Relaxed structures: BaO2

Superlattices of BaO2 and SrO2 were built with (100) interfaces. Each has n planes of Ba and then n of Sr, and n was varied. Each stands free: its atoms and lattice relaxed, so the two kinds of layer share one in-plane lattice. The two pure crystals are given unstrained, in the same structure.

BaO2 (I4/mmm), relaxed in PBE+D3 (SIESTA):
{"group": "I4/mmm", "cell": {"a": 3.831, "c": 6.913}, "sites": [["Ba", "2a", 0, 0, 0], ["O", "4e", 0, 0, 0.3908]]}

BaSrO4 (P4/mmm), 1 + 1 superlattice, unstable to distortion according to a learned potential, relaxed in r2SCAN (our DFT code):
{"group": "P4/mmm", "cell": {"a": 3.693, "c": 6.765}, "sites": [["Ba", "1d", 0.5, 0.5, 0.5], ["O", "2g", 0, 0, 0.3901], ["O", "2h", 0.5, 0.5, 0.1096], ["Sr", "1a", 0, 0, 0]]}

BaSrO4 (P4/mmm), 1 + 1 superlattice, unstable to distortion according to a learned potential, relaxed in PBE (our DFT code):
{"group": "P4/mmm", "cell": {"a": 3.718, "c": 6.856}, "sites": [["Ba", "1d", 0.5, 0.5, 0.5], ["O", "2g", 0, 0, 0.3908], ["O", "2h", 0.5, 0.5, 0.1091], ["Sr", "1a", 0, 0, 0]]}

BaSrO4 (P4/mmm), 1 + 1 superlattice, unstable to distortion according to a learned potential, relaxed in PBEsol (Quantum ESPRESSO):
{"group": "P4/mmm", "cell": {"a": 3.674, "c": 6.713}, "sites": [["Ba", "1d", 0.5, 0.5, 0.5], ["O", "2g", 0, 0, 0.3893], ["O", "2h", 0.5, 0.5, 0.1104], ["Sr", "1a", 0, 0, 0]]}

BaSrO4 (P4/mmm), 1 + 1 superlattice, unstable to distortion according to a learned potential, relaxed in PBE+D3 (SIESTA):
{"group": "P4/mmm", "cell": {"a": 3.711, "c": 6.851}, "sites": [["Ba", "1d", 0.5, 0.5, 0.5], ["O", "2g", 0, 0, 0.3892], ["O", "2h", 0.5, 0.5, 0.1103], ["Sr", "1a", 0, 0, 0]]}

BaSrO4 (Pmmn), 2 + 2 superlattice, unstable to distortion according to a learned potential, relaxed in PBE (our DFT code):
{"group": "Pmmn", "origin": 2, "cell": {"a": 3.684, "b": 6.886, "c": 7.419}, "sites": [["Ba", "2a", 0.25, 0.25, 0.8708], ["O", "4e", 0.25, 0.6411, 0.39], ["O", "4e", 0.25, 0.6415, 0.8615], ["Sr", "2a", 0.25, 0.25, 0.3772]]}

BaSrO4 (Pmmn), 2 + 2 superlattice, unstable to distortion according to a learned potential, relaxed in PBEsol (Quantum ESPRESSO):
{"group": "Pmmn", "origin": 2, "cell": {"a": 3.634, "b": 6.74, "c": 7.328}, "sites": [["Ba", "2a", 0.25, 0.25, 0.8707], ["O", "4e", 0.25, 0.6396, 0.3915], ["O", "4e", 0.25, 0.6402, 0.8602], ["Sr", "2a", 0.25, 0.25, 0.3775]]}

BaSrO4 (Pmmn), 2 + 2 superlattice, unstable to distortion according to a learned potential, relaxed in PBE+D3 (SIESTA):
{"group": "Pmmn", "origin": 2, "cell": {"a": 3.677, "b": 6.875, "c": 7.412}, "sites": [["Ba", "2a", 0.25, 0.25, 0.8705], ["O", "4e", 0.25, 0.6396, 0.3906], ["O", "4e", 0.25, 0.6401, 0.8617], ["Sr", "2a", 0.25, 0.25, 0.3765]]}

SrO2 (I4/mmm), unstable to distortion according to a learned potential, relaxed in r2SCAN (our DFT code):
{"group": "I4/mmm", "cell": {"a": 3.538, "c": 6.674}, "sites": [["O", "4e", 0, 0, 0.3885], ["Sr", "2a", 0, 0, 0]]}

SrO2 (I4/mmm), unstable to distortion according to a learned potential, relaxed in PBE (our DFT code):
{"group": "I4/mmm", "cell": {"a": 3.563, "c": 6.817}, "sites": [["O", "4e", 0, 0, 0.3898], ["Sr", "2a", 0, 0, 0]]}

SrO2 (I4/mmm), unstable to distortion according to a learned potential, relaxed in PBE+D3 (SIESTA):
{"group": "I4/mmm", "cell": {"a": 3.556, "c": 6.815}, "sites": [["O", "4e", 0, 0, 0.3886], ["Sr", "2a", 0, 0, 0]]}
